YScPt4Al2 (P-6m2)

The starting structure is a calculated one from the Open Quantum Materials Database.

Our DFT code relaxed the cell in r2SCAN, with our DFT code's soft PAW datasets, plane waves to 500 eV, Gaussian smearing of 0.1 eV. A copy was also relaxed with PBEsol (our DFT code).

Computing times, on virtual CPUs of a shared AMD EPYC server
Method | k-points | One run
r2SCAN (our DFT code) | 10×10×4 | 57 s on 1 CPU
PBEsol (our DFT code) | 10×10×4 | 34 s on 1 CPU
v2-sregTM (VASP) | 10×10×4 | not given
SCAN (GPAW) | 10×10×4 | not given
HSE06 (our DFT code) | 8×8×3 | 45 s on 4 CPUs
One run is the wall time to compute the 8-atom cell from scratch, at fixed geometry with those k-points, plus any analysis of its bands, orbitals and charges, which differs between methods.

The resistivity is only the part that phonons cause in a perfect, ordered crystal, by the Boltzmann equation with harmonic phonons and no thermal expansion. In tests, half of 74 compounds measured 1.1 to 2 times r2SCAN's value, or 1.2 to 2.1 times PBEsol's, in part from their defects. A quarter measured more, carbides often several times as much, and a few about a third less than was computed. Spin-orbit coupling is left out, and can matter with Pt: in tests with Ta, W, Re, Ir and Pt, leaving it out put the resistivity 4 to 36% low. The mean over directions is the inverse of the mean conductivity, and is near a polycrystal's value.

data_YScPt4Al2
_symmetry_space_group_name_H-M 'P-6m2'
_symmetry_Int_Tables_number 187
_cell_length_a 4.274
_cell_length_b 4.274
_cell_length_c 9.005
_cell_angle_alpha 90
_cell_angle_beta 90
_cell_angle_gamma 120
loop_
_atom_site_label
_atom_site_fract_x
_atom_site_fract_y
_atom_site_fract_z
Al1 0.3333 0.6667 0.2582
Sc1 0 0 0.5
Y1 0.6667 0.3333 0
Pt1 0.6667 0.3333 0.345
Pt2 0 0 0.1749

Method | Formation energy (eV/atom) | Volume per atom (Å³) | Resistivity from phonons at 300 K (mean over directions), in μΩ cm | Bulk modulus (GPa)
r2SCAN | −1.261 | 17.81 | 18.8 | n/a
PBEsol | −1.158 | 17.48 | 19.0 | 152

It has no band gap in r2SCAN. It has none in HSE06 either.

At 0 K, r2SCAN finds no imaginary vibration in a supercell of 256 atoms.